Relaxed structures: SnSi3

A uniaxial stress strained SnSi3 along [11-20]. Positive strain is tensile. The atoms and the rest of the lattice relaxed, so that the only stress is the imposed one.

SnSi3 (R3m), +0.5% uniaxial strain along [11-20], relaxed in PBEsol (VASP):
{"group": "Cm", "cell": {"a": 6.978, "b": 4.055, "c": 7.008, "beta": 109.3}, "sites": [["Si", "2a", 0.2439, 0.5, 0.2313], ["Si", "2a", 0.2572, 0, 0.7704], ["Si", "2a", 0.3747, 0, 0.1247], ["Sn", "2a", 0.3743, 0.5, 0.6236]]}

SnSi3 (R3m), +0.5% uniaxial strain along [11-20], relaxed in AM05 (SIESTA):
{"group": "Cm", "cell": {"a": 7.015, "b": 4.076, "c": 7.042, "beta": 109.31}, "sites": [["Si", "2a", 0.2439, 0.5, 0.2313], ["Si", "2a", 0.2571, 0, 0.7703], ["Si", "2a", 0.3747, 0, 0.1247], ["Sn", "2a", 0.3743, 0.5, 0.6238]]}

SnSi3 (R3m), +1% uniaxial strain along [11-20], relaxed in PBEsol (VASP):
{"group": "Cm", "cell": {"a": 6.965, "b": 4.075, "c": 6.998, "beta": 109.19}, "sites": [["Si", "2a", 0.2441, 0.5, 0.2312], ["Si", "2a", 0.2575, 0, 0.7703], ["Si", "2a", 0.3745, 0, 0.1248], ["Sn", "2a", 0.374, 0.5, 0.6238]]}

SnSi3 (R3m), +1% uniaxial strain along [11-20], relaxed in AM05 (SIESTA):
{"group": "Cm", "cell": {"a": 7.005, "b": 4.096, "c": 7.033, "beta": 109.22}, "sites": [["Si", "2a", 0.244, 0.5, 0.2312], ["Si", "2a", 0.2573, 0, 0.77], ["Si", "2a", 0.3746, 0, 0.1248], ["Sn", "2a", 0.3741, 0.5, 0.624]]}

SnSi3 (R3m), +1.5% uniaxial strain along [11-20], relaxed in PBEsol (VASP):
{"group": "Cm", "cell": {"a": 6.953, "b": 4.095, "c": 6.989, "beta": 109.1}, "sites": [["Si", "2a", 0.2442, 0.5, 0.231], ["Si", "2a", 0.2578, 0, 0.7701], ["Si", "2a", 0.3743, 0, 0.1249], ["Sn", "2a", 0.3737, 0.5, 0.624]]}

SnSi3 (R3m), +1.5% uniaxial strain along [11-20], relaxed in AM05 (SIESTA):
{"group": "Cm", "cell": {"a": 6.995, "b": 4.116, "c": 7.024, "beta": 109.13}, "sites": [["Si", "2a", 0.2441, 0.5, 0.231], ["Si", "2a", 0.2576, 0, 0.7698], ["Si", "2a", 0.3744, 0, 0.1249], ["Sn", "2a", 0.3739, 0.5, 0.6243]]}

SnSi3 (R3m), +1.5% uniaxial strain along [11-20], other dimensions held, relaxed in PBEsol (VASP):
{"group": "Cm", "cell": {"a": 6.988, "b": 4.095, "c": 7.017, "beta": 109.39}, "sites": [["Si", "2a", 0.2443, 0.5, 0.2311], ["Si", "2a", 0.2575, 0, 0.7699], ["Si", "2a", 0.3745, 0, 0.1247], ["Sn", "2a", 0.3738, 0.5, 0.6242]]}

SnSi3 (R3m), +1.5% uniaxial strain along [11-20], other dimensions held, relaxed in AM05 (SIESTA):
{"group": "Cm", "cell": {"a": 7.024, "b": 4.116, "c": 7.051, "beta": 109.39}, "sites": [["Si", "2a", 0.2442, 0.5, 0.2311], ["Si", "2a", 0.2574, 0, 0.7698], ["Si", "2a", 0.3745, 0, 0.1247], ["Sn", "2a", 0.3739, 0.5, 0.6244]]}
